Crystal record: AlIn3S4 (Cc)

AlIn3S4 was built from InS (P21/c) by replacing 25% of the In by Al in an ordered pattern, then rearranging the Al and In atoms into a pattern of space group P1.

How was it computed?
Structure relaxed by PBEsol in the program VASP. Also run on that structure: the hybrid HSE06 (VASP) and r2SCAN (VASP).

Computing times, on virtual CPUs of a shared Intel Xeon server
Method | k-points | One run
PBEsol (VASP) | 5×5×5 | 3.4 min on 8 CPUs
r2SCAN (VASP) | 5×5×5 | 5.9 min on 4 CPUs
HSE06 (VASP) | 3×3×3 | 13 min on 16 CPUs
One run is the wall time to compute the 16-atom cell from scratch, at fixed geometry with those k-points, plus any analysis of its bands, orbitals and charges, which differs between methods.

The formation energy's elemental references include the S8 molecule.

Where are the atoms?
The crystal is monoclinic (Cc). Its primitive cell in fractional coordinates:
a, b, c = 5.892, 5.888, 11.131 Å; α, β, γ = 103.2°, 103.22°, 97.84°
S 0.3213 0.3341 0.6431
S 0.8108 0.8333 0.6572
S 0.701 0.6756 0.352
S 0.1795 0.1333 0.3373
S 0.5991 0.0737 0.148
S 0.0922 0.546 0.1627
S 0.4036 0.926 0.8428
S 0.9282 0.441 0.8569
Al 0.9854 0.1406 0.1344
Al 0.1011 0.7563 0.3656
In 0.5077 0.6153 0.1169
In 0.9969 0.9029 0.8965
In 0.5029 0.3704 0.8738
In 0.8791 0.2467 0.6262
In 0.3504 0.7564 0.6035
In 0.6408 0.2484 0.3831

What is known of its stability?
In PBEsol another ordering, of space group C2/m, lies 7 meV/atom lower.

What does the calculation predict?
Property | Method and value
Band gap (eV) | PBEsol gives 1.23, HSE06 gives 2.08, r2SCAN gives 1.69
Formation energy (eV/atom) | PBEsol gives −0.609
Volume per atom (Å³) | PBEsol gives 22.42
Harmonic-mean electron mass (m_e) | PBEsol gives 0.316

In PBEsol the gap is indirect; the valence edge is mainly S p; the conduction edge is mainly In s and S p. The machine-learned potential PET-OMat-S has no result, as it relaxes the crystal to another structure.